Relaxed structures: Cd3ZnSe2Te2

In Cd3ZnSe2Te2, every Cd atom was replaced by Mg, Hg or Pb. Each began in the structure of Cd3ZnSe2Te2, and the atoms and the lattice relaxed within its symmetry.

Cd3ZnSe2Te2 (Amm2), relaxed in r2SCAN+rVV10 (our DFT code):
{"group": "Amm2", "cell": {"a": 4.366, "b": 8.818, "c": 12.375}, "sites": [["Cd", "2b", 0.5, 0, 0.4909], ["Cd", "4d", 0, 0.2448, 0.7597], ["Se", "2a", 0, 0, 0.372], ["Se", "2a", 0, 0, 0.8871], ["Te", "4e", 0.5, 0.2408, 0.1188], ["Zn", "2b", 0.5, 0, 0.9931]]}

Cd3ZnSe2Te2 (Amm2), relaxed in HISS (our DFT code):
{"group": "Amm2", "cell": {"a": 4.376, "b": 8.823, "c": 12.419}, "sites": [["Cd", "2b", 0.5, 0, 0.4915], ["Cd", "4d", 0, 0.2463, 0.7593], ["Se", "2a", 0, 0, 0.3731], ["Se", "2a", 0, 0, 0.8856], ["Te", "4e", 0.5, 0.2411, 0.1193], ["Zn", "2b", 0.5, 0, 0.9927]]}

Cd3ZnSe2Te2 (Amm2), relaxed in LDA (CP2K):
{"group": "Amm2", "cell": {"a": 4.325, "b": 8.721, "c": 12.256}, "sites": [["Cd", "2b", 0.5, 0, 0.4913], ["Cd", "4d", 0, 0.2449, 0.7594], ["Se", "2a", 0, 0, 0.3724], ["Se", "2a", 0, 0, 0.8871], ["Te", "4e", 0.5, 0.2404, 0.1189], ["Zn", "2b", 0.5, 0, 0.9926]]}

Mg3ZnSe2Te2 (Amm2), relaxed in PBEsol (our DFT code):
{"group": "Amm2", "cell": {"a": 4.297, "b": 8.684, "c": 12.185}, "sites": [["Mg", "2b", 0.5, 0, 0.4869], ["Mg", "4d", 0, 0.2469, 0.7617], ["Se", "2a", 0, 0, 0.3718], ["Se", "2a", 0, 0, 0.8836], ["Te", "4e", 0.5, 0.2448, 0.12], ["Zn", "2b", 0.5, 0, 0.9942]]}

Mg3ZnSe2Te2 (Amm2), relaxed in r2SCAN+rVV10 (our DFT code):
{"group": "Amm2", "cell": {"a": 4.303, "b": 8.678, "c": 12.181}, "sites": [["Mg", "2b", 0.5, 0, 0.4868], ["Mg", "4d", 0, 0.2474, 0.7617], ["Se", "2a", 0, 0, 0.3722], ["Se", "2a", 0, 0, 0.8825], ["Te", "4e", 0.5, 0.2454, 0.1205], ["Zn", "2b", 0.5, 0, 0.994]]}

Mg3ZnSe2Te2 (Amm2), relaxed in HISS (our DFT code):
{"group": "Amm2", "cell": {"a": 4.311, "b": 8.692, "c": 12.221}, "sites": [["Mg", "2b", 0.5, 0, 0.4872], ["Mg", "4d", 0, 0.2477, 0.7615], ["Se", "2a", 0, 0, 0.3725], ["Se", "2a", 0, 0, 0.8821], ["Te", "4e", 0.5, 0.2454, 0.1206], ["Zn", "2b", 0.5, 0, 0.994]]}

Hg3ZnSe2Te2 (Amm2), relaxed in PBEsol (our DFT code):
{"group": "Amm2", "cell": {"a": 4.374, "b": 8.818, "c": 12.396}, "sites": [["Hg", "2b", 0.5, 0, 0.4951], ["Hg", "4d", 0, 0.2461, 0.7585], ["Se", "2a", 0, 0, 0.3742], ["Se", "2a", 0, 0, 0.8861], ["Te", "4e", 0.5, 0.2385, 0.1185], ["Zn", "2b", 0.5, 0, 0.9905]]}

Hg3ZnSe2Te2 (Amm2), relaxed in r2SCAN+rVV10 (our DFT code):
{"group": "Amm2", "cell": {"a": 4.377, "b": 8.847, "c": 12.419}, "sites": [["Hg", "2b", 0.5, 0, 0.4946], ["Hg", "4d", 0, 0.2448, 0.7587], ["Se", "2a", 0, 0, 0.3732], ["Se", "2a", 0, 0, 0.8872], ["Te", "4e", 0.5, 0.2387, 0.1183], ["Zn", "2b", 0.5, 0, 0.991]]}

Hg3ZnSe2Te2 (Amm2), relaxed in HISS (our DFT code):
{"group": "Amm2", "cell": {"a": 4.409, "b": 8.803, "c": 12.354}, "sites": [["Hg", "2b", 0.5, 0, 0.4957], ["Hg", "4d", 0, 0.2476, 0.7572], ["Se", "2a", 0, 0, 0.3756], ["Se", "2a", 0, 0, 0.8849], ["Te", "4e", 0.5, 0.2388, 0.1197], ["Zn", "2b", 0.5, 0, 0.99]]}

Pb3ZnSe2Te2 (Amm2), relaxed in PBEsol (our DFT code):
{"group": "Amm2", "cell": {"a": 4.321, "b": 11.74, "c": 9.462}, "sites": [["Pb", "2b", 0.5, 0, 0.5624], ["Pb", "4d", 0, 0.2418, 0.3144], ["Se", "2a", 0, 0, 0.3653], ["Se", "2a", 0, 0, 0.8265], ["Te", "4e", 0.5, 0.214, 0.0753], ["Zn", "2b", 0.5, 0, 0.9663]]}

Pb3ZnSe2Te2 (Amm2), relaxed in r2SCAN+rVV10 (our DFT code):
{"group": "Amm2", "cell": {"a": 4.335, "b": 11.802, "c": 9.558}, "sites": [["Pb", "2b", 0.5, 0, 0.5615], ["Pb", "4d", 0, 0.2411, 0.312], ["Se", "2a", 0, 0, 0.366], ["Se", "2a", 0, 0, 0.8282], ["Te", "4e", 0.5, 0.2131, 0.0767], ["Zn", "2b", 0.5, 0, 0.9669]]}

Pb3ZnSe2Te2 (Amm2), relaxed in HISS (our DFT code):
{"group": "Amm2", "cell": {"a": 4.327, "b": 11.788, "c": 9.749}, "sites": [["Pb", "2b", 0.5, 0, 0.5635], ["Pb", "4d", 0, 0.2384, 0.3045], ["Se", "2a", 0, 0, 0.3749], ["Se", "2a", 0, 0, 0.8295], ["Te", "4e", 0.5, 0.2127, 0.0789], ["Zn", "2b", 0.5, 0, 0.9653]]}

Pb3ZnSe2Te2 (Amm2), relaxed in LDA (CP2K):
{"group": "Amm2", "cell": {"a": 4.258, "b": 11.575, "c": 9.374}, "sites": [["Pb", "2b", 0.5, 0, 0.5617], ["Pb", "4d", 0, 0.241, 0.3104], ["Se", "2a", 0, 0, 0.3663], ["Se", "2a", 0, 0, 0.8262], ["Te", "4e", 0.5, 0.2149, 0.0788], ["Zn", "2b", 0.5, 0, 0.9673]]}

Hg3ZnSe2Te2 (Amm2), held on the lattice of Cd3ZnSe2Te2, relaxed in r2SCAN (our DFT code):
{"group": "Amm2", "cell": {"a": 4.392, "b": 8.863, "c": 12.45}, "sites": [["Hg", "2b", 0.5, 0, 0.4946], ["Hg", "4d", 0, 0.2451, 0.7586], ["Se", "2a", 0, 0, 0.3734], ["Se", "2a", 0, 0, 0.8872], ["Te", "4e", 0.5, 0.2387, 0.1183], ["Zn", "2b", 0.5, 0, 0.991]]}

Hg3ZnSe2Te2 (Amm2), held on the lattice of Cd3ZnSe2Te2, relaxed in PBEsol (our DFT code):
{"group": "Amm2", "cell": {"a": 4.354, "b": 8.781, "c": 12.34}, "sites": [["Hg", "2b", 0.5, 0, 0.495], ["Hg", "4d", 0, 0.2456, 0.7586], ["Se", "2a", 0, 0, 0.3739], ["Se", "2a", 0, 0, 0.8864], ["Te", "4e", 0.5, 0.2384, 0.1185], ["Zn", "2b", 0.5, 0, 0.9904]]}

Hg3ZnSe2Te2 (Amm2), held on the lattice of Cd3ZnSe2Te2, relaxed in r2SCAN+rVV10 (our DFT code):
{"group": "Amm2", "cell": {"a": 4.366, "b": 8.818, "c": 12.375}, "sites": [["Hg", "2b", 0.5, 0, 0.4943], ["Hg", "4d", 0, 0.2443, 0.7588], ["Se", "2a", 0, 0, 0.3729], ["Se", "2a", 0, 0, 0.8876], ["Te", "4e", 0.5, 0.2387, 0.1183], ["Zn", "2b", 0.5, 0, 0.991]]}

Hg3ZnSe2Te2 (Amm2), held on the lattice of Cd3ZnSe2Te2, relaxed in HISS (our DFT code):
{"group": "Amm2", "cell": {"a": 4.376, "b": 8.823, "c": 12.419}, "sites": [["Hg", "2b", 0.5, 0, 0.4965], ["Hg", "4d", 0, 0.2479, 0.7577], ["Se", "2a", 0, 0, 0.3753], ["Se", "2a", 0, 0, 0.8843], ["Te", "4e", 0.5, 0.2387, 0.1192], ["Zn", "2b", 0.5, 0, 0.9901]]}
